Relaxed structures: AgCu5

Hydrostatic pressure was applied to AgCu5. The atoms and the lattice relaxed at each pressure.

AgCu5 (P4/mmm), relaxed in rev-vdW-DF2 (VASP):
{"group": "P4/mmm", "cell": {"a": 2.678, "c": 10.607}, "sites": [["Ag", "1d", 0.5, 0.5, 0.5], ["Cu", "1a", 0, 0, 0], ["Cu", "2g", 0, 0, 0.313], ["Cu", "2h", 0.5, 0.5, 0.1564]]}

AgCu5 (P4/mmm), relaxed in BEEF-vdW (VASP):
{"group": "P4/mmm", "cell": {"a": 2.726, "c": 10.824}, "sites": [["Ag", "1d", 0.5, 0.5, 0.5], ["Cu", "1a", 0, 0, 0], ["Cu", "2g", 0, 0, 0.3117], ["Cu", "2h", 0.5, 0.5, 0.1557]]}

AgCu5 (P4/mmm), relaxed in r2SCAN+D3(BJ) (GPAW):
{"group": "P4/mmm", "cell": {"a": 2.658, "c": 10.43}, "sites": [["Ag", "1d", 0.5, 0.5, 0.5], ["Cu", "1a", 0, 0, 0], ["Cu", "2g", 0, 0, 0.3121], ["Cu", "2h", 0.5, 0.5, 0.1559]]}

AgCu5 (P4/mmm), relaxed in HISS (our DFT code):
{"group": "P4/mmm", "cell": {"a": 2.69, "c": 10.762}, "sites": [["Ag", "1d", 0.5, 0.5, 0.5], ["Cu", "1a", 0, 0, 0], ["Cu", "2g", 0, 0, 0.3137], ["Cu", "2h", 0.5, 0.5, 0.1563]]}

AgCu5 (P4/mmm), at 5 GPa, relaxed in r2SCAN (our DFT code):
{"group": "P4/mmm", "cell": {"a": 2.644, "c": 10.357}, "sites": [["Ag", "1d", 0.5, 0.5, 0.5], ["Cu", "1a", 0, 0, 0], ["Cu", "2g", 0, 0, 0.3117], ["Cu", "2h", 0.5, 0.5, 0.1557]]}

AgCu5 (P4/mmm), at 5 GPa, relaxed in PBEsol (our DFT code):
{"group": "P4/mmm", "cell": {"a": 2.625, "c": 10.358}, "sites": [["Ag", "1d", 0.5, 0.5, 0.5], ["Cu", "1a", 0, 0, 0], ["Cu", "2g", 0, 0, 0.3132], ["Cu", "2h", 0.5, 0.5, 0.1565]]}

AgCu5 (P4/mmm), at 5 GPa, relaxed in rev-vdW-DF2 (VASP):
{"group": "P4/mmm", "cell": {"a": 2.65, "c": 10.474}, "sites": [["Ag", "1d", 0.5, 0.5, 0.5], ["Cu", "1a", 0, 0, 0], ["Cu", "2g", 0, 0, 0.3133], ["Cu", "2h", 0.5, 0.5, 0.1565]]}

AgCu5 (P4/mmm), at 5 GPa, relaxed in BEEF-vdW (VASP):
{"group": "P4/mmm", "cell": {"a": 2.695, "c": 10.617}, "sites": [["Ag", "1d", 0.5, 0.5, 0.5], ["Cu", "1a", 0, 0, 0], ["Cu", "2g", 0, 0, 0.3122], ["Cu", "2h", 0.5, 0.5, 0.1559]]}

AgCu5 (P4/mmm), at 5 GPa, relaxed in r2SCAN+D3(BJ) (GPAW):
{"group": "P4/mmm", "cell": {"a": 2.636, "c": 10.299}, "sites": [["Ag", "1d", 0.5, 0.5, 0.5], ["Cu", "1a", 0, 0, 0], ["Cu", "2g", 0, 0, 0.3125], ["Cu", "2h", 0.5, 0.5, 0.1561]]}

AgCu5 (P4/mmm), at 5 GPa, relaxed in HSE06 (our DFT code):
{"group": "P4/mmm", "cell": {"a": 2.652, "c": 10.671}, "sites": [["Ag", "1d", 0.5, 0.5, 0.5], ["Cu", "1a", 0, 0, 0], ["Cu", "2g", 0, 0, 0.3145], ["Cu", "2h", 0.5, 0.5, 0.157]]}

AgCu5 (P4/mmm), at 5 GPa, relaxed in HISS (our DFT code):
{"group": "P4/mmm", "cell": {"a": 2.652, "c": 10.649}, "sites": [["Ag", "1d", 0.5, 0.5, 0.5], ["Cu", "1a", 0, 0, 0], ["Cu", "2g", 0, 0, 0.3142], ["Cu", "2h", 0.5, 0.5, 0.1567]]}

AgCu5 (P4/mmm), at 10 GPa, relaxed in r2SCAN (our DFT code):
{"group": "P4/mmm", "cell": {"a": 2.623, "c": 10.247}, "sites": [["Ag", "1d", 0.5, 0.5, 0.5], ["Cu", "1a", 0, 0, 0], ["Cu", "2g", 0, 0, 0.3121], ["Cu", "2h", 0.5, 0.5, 0.1559]]}

AgCu5 (P4/mmm), at 10 GPa, relaxed in PBEsol (our DFT code):
{"group": "P4/mmm", "cell": {"a": 2.606, "c": 10.245}, "sites": [["Ag", "1d", 0.5, 0.5, 0.5], ["Cu", "1a", 0, 0, 0], ["Cu", "2g", 0, 0, 0.3134], ["Cu", "2h", 0.5, 0.5, 0.1566]]}

AgCu5 (P4/mmm), at 10 GPa, relaxed in rev-vdW-DF2 (VASP):
{"group": "P4/mmm", "cell": {"a": 2.627, "c": 10.354}, "sites": [["Ag", "1d", 0.5, 0.5, 0.5], ["Cu", "1a", 0, 0, 0], ["Cu", "2g", 0, 0, 0.3136], ["Cu", "2h", 0.5, 0.5, 0.1566]]}

AgCu5 (P4/mmm), at 10 GPa, relaxed in BEEF-vdW (VASP):
{"group": "P4/mmm", "cell": {"a": 2.669, "c": 10.466}, "sites": [["Ag", "1d", 0.5, 0.5, 0.5], ["Cu", "1a", 0, 0, 0], ["Cu", "2g", 0, 0, 0.3126], ["Cu", "2h", 0.5, 0.5, 0.1561]]}

AgCu5 (P4/mmm), at 10 GPa, relaxed in r2SCAN+D3(BJ) (GPAW):
{"group": "P4/mmm", "cell": {"a": 2.618, "c": 10.18}, "sites": [["Ag", "1d", 0.5, 0.5, 0.5], ["Cu", "1a", 0, 0, 0], ["Cu", "2g", 0, 0, 0.3127], ["Cu", "2h", 0.5, 0.5, 0.1562]]}

AgCu5 (P4/mmm), at 10 GPa, relaxed in HSE06 (our DFT code):
{"group": "P4/mmm", "cell": {"a": 2.622, "c": 10.565}, "sites": [["Ag", "1d", 0.5, 0.5, 0.5], ["Cu", "1a", 0, 0, 0], ["Cu", "2g", 0, 0, 0.3148], ["Cu", "2h", 0.5, 0.5, 0.1572]]}

AgCu5 (P4/mmm), at 10 GPa, relaxed in HISS (our DFT code):
{"group": "P4/mmm", "cell": {"a": 2.622, "c": 10.547}, "sites": [["Ag", "1d", 0.5, 0.5, 0.5], ["Cu", "1a", 0, 0, 0], ["Cu", "2g", 0, 0, 0.3146], ["Cu", "2h", 0.5, 0.5, 0.157]]}

AgCu5 (P4/mmm), at 20 GPa, relaxed in r2SCAN (our DFT code):
{"group": "P4/mmm", "cell": {"a": 2.588, "c": 10.053}, "sites": [["Ag", "1d", 0.5, 0.5, 0.5], ["Cu", "1a", 0, 0, 0], ["Cu", "2g", 0, 0, 0.3125], ["Cu", "2h", 0.5, 0.5, 0.1561]]}

AgCu5 (P4/mmm), at 20 GPa, relaxed in PBEsol (our DFT code):
{"group": "P4/mmm", "cell": {"a": 2.574, "c": 10.05}, "sites": [["Ag", "1d", 0.5, 0.5, 0.5], ["Cu", "1a", 0, 0, 0], ["Cu", "2g", 0, 0, 0.3136], ["Cu", "2h", 0.5, 0.5, 0.1567]]}

AgCu5 (P4/mmm), at 20 GPa, relaxed in rev-vdW-DF2 (VASP):
{"group": "P4/mmm", "cell": {"a": 2.59, "c": 10.156}, "sites": [["Ag", "1d", 0.5, 0.5, 0.5], ["Cu", "1a", 0, 0, 0], ["Cu", "2g", 0, 0, 0.3139], ["Cu", "2h", 0.5, 0.5, 0.1568]]}

AgCu5 (P4/mmm), at 20 GPa, relaxed in BEEF-vdW (VASP):
{"group": "P4/mmm", "cell": {"a": 2.621, "c": 10.264}, "sites": [["Ag", "1d", 0.5, 0.5, 0.5], ["Cu", "1a", 0, 0, 0], ["Cu", "2g", 0, 0, 0.3133], ["Cu", "2h", 0.5, 0.5, 0.1565]]}

AgCu5 (P4/mmm), at 20 GPa, relaxed in r2SCAN+D3(BJ) (GPAW):
{"group": "P4/mmm", "cell": {"a": 2.585, "c": 9.996}, "sites": [["Ag", "1d", 0.5, 0.5, 0.5], ["Cu", "1a", 0, 0, 0], ["Cu", "2g", 0, 0, 0.3131], ["Cu", "2h", 0.5, 0.5, 0.1564]]}

AgCu5 (P4/mmm), at 20 GPa, relaxed in HSE06 (our DFT code):
{"group": "P4/mmm", "cell": {"a": 2.577, "c": 10.382}, "sites": [["Ag", "1d", 0.5, 0.5, 0.5], ["Cu", "1a", 0, 0, 0], ["Cu", "2g", 0, 0, 0.3151], ["Cu", "2h", 0.5, 0.5, 0.1574]]}

AgCu5 (P4/mmm), at 20 GPa, relaxed in HISS (our DFT code):
{"group": "P4/mmm", "cell": {"a": 2.576, "c": 10.369}, "sites": [["Ag", "1d", 0.5, 0.5, 0.5], ["Cu", "1a", 0, 0, 0], ["Cu", "2g", 0, 0, 0.3149], ["Cu", "2h", 0.5, 0.5, 0.1572]]}
